Crystal record: Ti3WNi2Al6 (P2/m)

This crystal was built from Ti3TaNi2Al6 (P2/m; itself made from TiAl by substitution) by replacing Ta by W.

Method
We optimised the atoms and lattice with plane-wave PBEsol in VASP, keeping the symmetry. We then ran SCAN (VASP) on the result. For comparison we relaxed it with the machine-learned potential PET-OMat-S.

Computing times, on virtual CPUs of a shared server
Method | k-points | One run
PBEsol (VASP) | 4×11×5 | 3 min on 4 CPUs
SCAN (VASP) | 4×11×5 | 4.8 min on 12 CPUs
PET-OMat-S | n/a | under 1 s on 1 CPU
One run is the wall time to compute the 12-atom cell from scratch, at fixed geometry with those k-points, plus any analysis of its bands, orbitals and charges, which differs between methods.

The density of states is a broadened average over interpolated bands, and can be 20% or more from the value at the Fermi level itself. The properties listed below are for a state with no moment on Ni.

Structure
The crystal is monoclinic (P2/m). Its primitive cell in POSCAR format:
Ti3WNi2Al6
1.0
9.6097 0 -0.0839
0 2.7906 0
-3.2716 0 6.4589
Al Ti Ni W
6 3 2 1
Direct
0.9417 0 0.7841
0.2299 0 0.8175
0.0583 0 0.2159
0.5975 0 0.7238
0.4025 0 0.2762
0.7701 0 0.1825
0.3076 0.5 0.5468
0.6924 0.5 0.4532
0.5 0.5 0
0.1735 0.5 0.0527
0.8265 0.5 0.9473
0 0.5 0.5

Properties
Method | Formation energy (eV/atom) | Volume per atom (Å³) | Bulk modulus (GPa) | Density of states within 0.4 eV of E_F (states/eV per atom)
PBEsol | −0.397 | 14.37 | n/a | 0.59
PET-OMat-S | −0.390 | 14.71 | 135 | n/a
SCAN | n/a | n/a | n/a | 0.53

It has no band gap in PBEsol. The force field EAM has no result, as it relaxes the crystal to another structure.

Stability
At 0 K, PET-OMat-S finds no imaginary vibration in a supercell of 48 atoms.